Relaxed structures: ScTe

One point defect at a time was put into ScTe: Te vacancy (site 2 of 2); Sc interstitial. The perfect cell has 32 atoms. Its lattice was held, and the atoms relaxed.

ScTe (P63/mmc), relaxed in PBE (CP2K):
{"group": "P6_3/mmc", "cell": {"a": 4.146, "c": 13.764}, "sites": [["Sc", "4f", "1/3", "2/3", 0.6195], ["Te", "2a", 0, 0, 0], ["Te", "2c", "1/3", "2/3", 0.25]]}

A neutral Te vacancy (site 2 of 2) in ScTe (P63/mmc), 32-atom cell, relaxed in r2SCAN (VASP):
{"group": "P-3m1", "cell": {"a": 8.275, "c": 13.76}, "sites": [["Sc", "2d", "1/3", "2/3", 0.1195], ["Sc", "2d", "1/3", "2/3", 0.3802], ["Sc", "6i", 0.1503, 0.3007, 0.6118], ["Sc", "6i", 0.1718, 0.3436, 0.8768], ["Te", "1a", 0, 0, 0], ["Te", "2d", "1/3", "2/3", 0.7381], ["Te", "3e", 0, 0.5, 0], ["Te", "3f", 0, 0.5, 0.5], ["Te", "6i", 0.1655, 0.331, 0.2501]]}

A neutral Te vacancy (site 2 of 2) in ScTe (P63/mmc), 32-atom cell, relaxed in PBEsol (VASP):
{"group": "P-3m1", "cell": {"a": 8.131, "c": 13.644}, "sites": [["Sc", "2d", "1/3", "2/3", 0.1192], ["Sc", "2d", "1/3", "2/3", 0.381], ["Sc", "6i", 0.1544, 0.3088, 0.6131], ["Sc", "6i", 0.1711, 0.3421, 0.878], ["Te", "1a", 0, 0, 0], ["Te", "2d", "1/3", "2/3", 0.7377], ["Te", "3e", 0, 0.5, 0], ["Te", "3f", 0, 0.5, 0.5], ["Te", "6i", 0.1654, 0.3308, 0.2505]]}

A neutral Te vacancy (site 2 of 2) in ScTe (P63/mmc), 32-atom cell, relaxed in PBE (CP2K):
{"group": "P-3m1", "cell": {"a": 8.293, "c": 13.764}, "sites": [["Sc", "2d", "1/3", "2/3", 0.12], ["Sc", "2d", "1/3", "2/3", 0.3805], ["Sc", "6i", 0.1482, 0.2965, 0.6098], ["Sc", "6i", 0.1724, 0.3447, 0.8764], ["Te", "1a", 0, 0, 0], ["Te", "2d", "1/3", "2/3", 0.7367], ["Te", "3e", 0, 0.5, 0], ["Te", "3f", 0, 0.5, 0.5], ["Te", "6i", 0.1654, 0.3307, 0.2501]]}

A neutral Sc interstitial in ScTe (P63/mmc), 32-atom cell, relaxed in r2SCAN (VASP):
{"group": "P3m1", "cell": {"a": 8.275, "c": 13.76}, "sites": [["Sc", "1a", 0, 0, 0.1214], ["Sc", "1a", 0, 0, 0.3753], ["Sc", "1b", "1/3", "2/3", 0.6084], ["Sc", "1b", "1/3", "2/3", 0.8923], ["Sc", "1c", "2/3", "1/3", 0.7142], ["Sc", "3d", 0.0178, 0.5089, 0.1195], ["Sc", "3d", 0.2923, 0.1462, 0.6151], ["Sc", "3d", 0.3606, 0.1803, 0.881], ["Sc", "3d", 0.5109, 0.0217, 0.376], ["Te", "1a", 0, 0, 0.763], ["Te", "1b", "1/3", "2/3", 0.2548], ["Te", "1c", "2/3", "1/3", 0.0172], ["Te", "1c", "2/3", "1/3", 0.5134], ["Te", "3d", 0.0338, 0.5169, 0.751], ["Te", "3d", 0.1621, 0.3243, 0.998], ["Te", "3d", 0.1691, 0.3382, 0.4881], ["Te", "3d", 0.3338, 0.1669, 0.246]]}

A neutral Sc interstitial in ScTe (P63/mmc), 32-atom cell, relaxed in PBEsol (VASP):
{"group": "P3m1", "cell": {"a": 8.131, "c": 13.644}, "sites": [["Sc", "1a", 0, 0, 0.1216], ["Sc", "1a", 0, 0, 0.3739], ["Sc", "1b", "1/3", "2/3", 0.6061], ["Sc", "1b", "1/3", "2/3", 0.8944], ["Sc", "1c", "2/3", "1/3", 0.7147], ["Sc", "3d", 0.024, 0.512, 0.1182], ["Sc", "3d", 0.2892, 0.1446, 0.6161], ["Sc", "3d", 0.3637, 0.1818, 0.882], ["Sc", "3d", 0.5122, 0.0245, 0.3762], ["Te", "1a", 0, 0, 0.766], ["Te", "1b", "1/3", "2/3", 0.2576], ["Te", "1c", "2/3", "1/3", 0.0204], ["Te", "1c", "2/3", "1/3", 0.5149], ["Te", "3d", 0.0363, 0.5181, 0.751], ["Te", "3d", 0.1607, 0.3213, 0.9967], ["Te", "3d", 0.1687, 0.3374, 0.487], ["Te", "3d", 0.3352, 0.1676, 0.2445]]}

A neutral Sc interstitial in ScTe (P63/mmc), 32-atom cell, relaxed in PBE (CP2K):
{"group": "P3m1", "cell": {"a": 8.293, "c": 13.764}, "sites": [["Sc", "1a", 0, 0, 0.1224], ["Sc", "1a", 0, 0, 0.3746], ["Sc", "1b", "1/3", "2/3", 0.6072], ["Sc", "1b", "1/3", "2/3", 0.8937], ["Sc", "1c", "2/3", "1/3", 0.7143], ["Sc", "3d", 0.0217, 0.5108, 0.1189], ["Sc", "3d", 0.289, 0.1445, 0.6159], ["Sc", "3d", 0.3631, 0.1815, 0.8812], ["Sc", "3d", 0.5116, 0.0231, 0.3756], ["Te", "1a", 0, 0, 0.7652], ["Te", "1b", "1/3", "2/3", 0.2564], ["Te", "1c", "2/3", "1/3", 0.0192], ["Te", "1c", "2/3", "1/3", 0.5134], ["Te", "3d", 0.0347, 0.5174, 0.751], ["Te", "3d", 0.1612, 0.3224, 0.9974], ["Te", "3d", 0.169, 0.338, 0.4875], ["Te", "3d", 0.3346, 0.1673, 0.2452]]}
